Computed properties of Sc2CuZnSi4 (P-4m2)

Sc2CuZnSi4 was derived from Hf2CuZnSi4 (P-4m2; itself made from ZrCuSi2 by substitution) by replacing Hf by Sc.

Quantum ESPRESSO relaxed the cell in PBEsol, with GBRV 1.5 ultrasoft PBEsol pseudopotentials, cutoffs of 45 Ry for the orbitals and 360 Ry for the density, and Gaussian smearing of 0.1 eV. A copy was also relaxed with the machine-learned potential PET-OMAD-S.

Computing times, on virtual CPUs of a shared server
Method | k-points | One run
PBEsol (Quantum ESPRESSO) | 11×11×5 | 82 s on 8 CPUs
PET-OMAD-S | n/a | under 1 s on 1 CPU
One run is the wall time to compute the 8-atom cell from scratch, at fixed geometry with those k-points, plus any analysis of its bands, orbitals and charges, which differs between methods.

The density of states is a broadened average over interpolated bands, and can be 20% or more from the value at the Fermi level itself.

{"space_group": "P-4m2 (No. 115)", "abc_angstrom": [3.727, 3.727, 8.73], "angles": [90, 90, 90], "sites": [["Si", "2g", 0, 0.5, 0.1875], ["Si", "1c", 0.5, 0.5, 0.5], ["Si", "1d", 0, 0, 0.5], ["Cu", "1b", 0.5, 0.5, 0], ["Zn", "1a", 0, 0, 0], ["Sc", "2g", 0.5, 0, 0.2608]]}

At 0 K, PET-OMAD-S finds no imaginary vibration in a supercell of 32 atoms.

Method | Formation energy (eV/atom) | Volume per atom (Å³) | Bulk modulus (GPa) | Density of states at E_F (states/eV per atom)
PBEsol | −0.473 | 15.16 | n/a | 0.44
PET-OMAD-S | −0.476 | 15.21 | 96 | n/a

It has no band gap in PBEsol, and the states at the Fermi level are mainly Sc d and Si p.